Relaxed structures: SrSnSeTe

In SrSnSeTe, every Sr atom was replaced by Ca or Ba. Each began in the structure of SrSnSeTe, and the atoms and the lattice relaxed within its symmetry.

SrSnSeTe (Pmm2), relaxed in optB88-vdW (VASP):
{"group": "Pmm2", "cell": {"a": 4.497, "b": 6.334, "c": 4.693}, "sites": [["Se", "1b", 0, 0.5, 0.0389], ["Sn", "1d", 0.5, 0.5, 0.4322], ["Sr", "1a", 0, 0, 0.0022], ["Te", "1c", 0.5, 0, 0.4995]]}

SrSnSeTe (Pmm2), relaxed in OFR2 (VASP):
{"group": "Pmm2", "cell": {"a": 4.43, "b": 6.254, "c": 4.675}, "sites": [["Se", "1b", 0, 0.5, 0.0486], ["Sn", "1d", 0.5, 0.5, 0.4311], ["Sr", "1a", 0, 0, 0.9983], ["Te", "1c", 0.5, 0, 0.4948]]}

CaSnSeTe (Pmm2), relaxed in PBEsol (Quantum ESPRESSO):
{"group": "Pmm2", "cell": {"a": 4.324, "b": 6.127, "c": 4.38}, "sites": [["Ca", "1a", 0, 0, 0.0042], ["Se", "1b", 0, 0.5, 0.0155], ["Sn", "1d", 0.5, 0.5, 0.4507], ["Te", "1c", 0.5, 0, 0.5025]]}

CaSnSeTe (Pmm2), relaxed in r2SCAN (VASP):
{"group": "Pmm2", "cell": {"a": 4.37, "b": 6.207, "c": 4.507}, "sites": [["Ca", "1a", 0, 0, 0.0037], ["Se", "1b", 0, 0.5, 0.0306], ["Sn", "1d", 0.5, 0.5, 0.4379], ["Te", "1c", 0.5, 0, 0.5008]]}

CaSnSeTe (Pmm2), relaxed in OFR2 (VASP):
{"group": "Pmm2", "cell": {"a": 4.323, "b": 6.131, "c": 4.414}, "sites": [["Ca", "1a", 0, 0, 0.0042], ["Se", "1b", 0, 0.5, 0.0223], ["Sn", "1d", 0.5, 0.5, 0.4444], ["Te", "1c", 0.5, 0, 0.502]]}

BaSnSeTe (Pmm2), relaxed in PBEsol (Quantum ESPRESSO):
{"group": "Pmm2", "cell": {"a": 4.525, "b": 6.363, "c": 5.004}, "sites": [["Ba", "1a", 0, 0, 0.9837], ["Se", "1b", 0, 0.5, 0.0837], ["Sn", "1d", 0.5, 0.5, 0.4266], ["Te", "1c", 0.5, 0, 0.4789]]}

BaSnSeTe (Pmm2), relaxed in r2SCAN (VASP):
{"group": "Pmm2", "cell": {"a": 4.557, "b": 6.448, "c": 5.13}, "sites": [["Ba", "1a", 0, 0, 0.9828], ["Se", "1b", 0, 0.5, 0.0901], ["Sn", "1d", 0.5, 0.5, 0.4223], ["Te", "1c", 0.5, 0, 0.4777]]}

BaSnSeTe (Pmm2), relaxed in optB88-vdW (VASP):
{"group": "Pmm2", "cell": {"a": 4.585, "b": 6.466, "c": 5.034}, "sites": [["Ba", "1a", 0, 0, 0.989], ["Se", "1b", 0, 0.5, 0.0738], ["Sn", "1d", 0.5, 0.5, 0.4249], ["Te", "1c", 0.5, 0, 0.4852]]}

BaSnSeTe (Pmm2), relaxed in OFR2 (VASP):
{"group": "Pmm2", "cell": {"a": 4.506, "b": 6.364, "c": 5.023}, "sites": [["Ba", "1a", 0, 0, 0.9823], ["Se", "1b", 0, 0.5, 0.086], ["Sn", "1d", 0.5, 0.5, 0.4271], ["Te", "1c", 0.5, 0, 0.4775]]}

CaSnSeTe (Pmm2), held on the lattice of SrSnSeTe, relaxed in HSE06 (VASP):
{"group": "Pmm2", "cell": {"a": 4.462, "b": 6.334, "c": 4.755}, "sites": [["Ca", "1a", 0, 0, 0.005], ["Se", "1b", 0, 0.5, 0.0477], ["Sn", "1d", 0.5, 0.5, 0.4229], ["Te", "1c", 0.5, 0, 0.4972]]}

CaSnSeTe (Pmm2), held on the lattice of SrSnSeTe, relaxed in PBEsol (Quantum ESPRESSO):
{"group": "Pmm2", "cell": {"a": 4.434, "b": 6.239, "c": 4.625}, "sites": [["Ca", "1a", 0, 0, 0.0063], ["Se", "1b", 0, 0.5, 0.0356], ["Sn", "1d", 0.5, 0.5, 0.4303], ["Te", "1c", 0.5, 0, 0.5006]]}

CaSnSeTe (Pmm2), held on the lattice of SrSnSeTe, relaxed in r2SCAN (VASP):
{"group": "Pmm2", "cell": {"a": 4.474, "b": 6.326, "c": 4.767}, "sites": [["Ca", "1a", 0, 0, 0.0055], ["Se", "1b", 0, 0.5, 0.0477], ["Sn", "1d", 0.5, 0.5, 0.4222], ["Te", "1c", 0.5, 0, 0.4976]]}

CaSnSeTe (Pmm2), held on the lattice of SrSnSeTe, relaxed in OFR2 (VASP):
{"group": "Pmm2", "cell": {"a": 4.43, "b": 6.255, "c": 4.676}, "sites": [["Ca", "1a", 0, 0, 0.0048], ["Se", "1b", 0, 0.5, 0.0424], ["Sn", "1d", 0.5, 0.5, 0.4274], ["Te", "1c", 0.5, 0, 0.4983]]}
